Crystal record: Co3PtPd (R3m)

The starting structure is that of Co (Fm-3m), with 1/5 of the Co replaced by Pd and 1/5 of the Co replaced by Pt in one ordered arrangement.

Method
The geometry is from PBEsol (our DFT code, 420 eV cutoff) under symmetry constraints. Single-point runs followed with LDA (VASP). Values from the machine-learned potential SevenNet-0 and r2SCAN (our DFT code) follow a separate relaxation.

Computing times, on virtual CPUs of a shared AMD EPYC server
Method | k-points | One run
PBEsol (our DFT code) | 16×16×16 | 2.2 min on 2 CPUs
LDA (VASP) | 16×16×16 | not given
r2SCAN (our DFT code) | 16×16×16 | 66 s on 4 CPUs
SevenNet-0 | n/a | under 1 s on 1 CPU
PBEsol+DMFT (w2dynamics) | 14×14×14 | not given
One run is the wall time to compute the 5-atom cell from scratch, at fixed geometry with those k-points, plus any analysis of its bands, orbitals and charges, which differs between methods. DMFT's k-points and times are for primitive cells, which can have fewer atoms, and one run covers its bands and all the iterations of its loop.

The density of states is a broadened average over interpolated bands, and can be 20% or more from the value at the Fermi level itself. The spins were started parallel, and another order may lie lower.

Structure
The crystal is trigonal (R3m). Its primitive cell in extended XYZ format, in Å:
5
Lattice="1.3139 -2.2758 0 -1.3139 -2.2758 0 0 1.5172 -10.4444" pbc="T T T"
Co 0 -3.034 -10.34
Co 0 -3.034 -4.164
Co 0 -1.517 -8.479
Pd 0 -1.517 -2.05
Pt 0 0 -6.3

Properties
Property | PBEsol | SevenNet-0 | r2SCAN | LDA
Spin moment per atom (μB) | 1.18 | n/a | 1.27 | 1.15
Volume per atom (Å³) | 12.49 | 13.09 | 12.79 | n/a
Bulk modulus (GPa) | 236 | 169 | 217 | n/a
Density of states at E_F (states/eV per atom) | 0.96 | n/a | 0.80 | 1.05
Shear modulus (GPa) | 114 | 62 | 92 | n/a
Debye temperature from elasticity (K) | 429 | 320 | 388 | n/a
Highest phonon at Γ (cm⁻¹) | 296 | 267 | 279 | n/a

It has no band gap in PBEsol, and the states at the Fermi level are mainly Co d. Dynamical mean-field theory (PBEsol+DMFT in w2dynamics; U = 7.3 eV and J = 0.88 eV on Co d; U = 5.1 eV and J = 0.7 eV on Pd d) describes the paramagnet at 600 K. Such results depend on U and J. The paramagnet is a metal whose quasiparticles are damped, so its mass enhancement is rough. It has a mass enhancement of 3.9 and unscreened d moments of up to 1.6 μB.

Stability
At 0 K, PBEsol finds no imaginary vibration at the zone centre.